Relaxed structures: FeSe2

The crystal structure of FeSe2 was changed from Pnnm to pyrite, octahedral (1T) or trigonal prismatic (2H). The composition was held, and the atoms and the lattice relaxed within each structure's symmetry.

FeSe2 (Pnnm), relaxed in PBE+D3(BJ):
{"group": "Pnnm", "cell": {"a": 4.745, "b": 5.718, "c": 3.559}, "sites": [["Fe", "2a", 0, 0, 0], ["Se", "4g", 0.2173, 0.3673, 0]]}

FeSe2 (Pa-3), relaxed in PBE+D3(BJ):
{"group": "Pa-3", "cell": {"a": 5.714}, "sites": [["Fe", "4a", 0, 0, 0], ["Se", "8c", 0.1253, 0.6253, 0.8747]]}

FeSe2 (P-3m1), spin-polarized, not the ground state, unstable to distortion according to a learned potential, relaxed in PBE+D3(BJ):
{"group": "P-3m1", "cell": {"a": 3.405, "c": 5.312}, "sites": [["Fe", "1a", 0, 0, 0], ["Se", "2d", "1/3", "2/3", 0.255]]}

FeSe2 (P63/mmc), spin-polarized, relaxed in PBE+D3(BJ):
{"group": "P6_3/mmc", "cell": {"a": 3.268, "c": 11.818}, "sites": [["Fe", "2c", "1/3", "2/3", 0.25], ["Se", "4f", "1/3", "2/3", 0.6234]]}
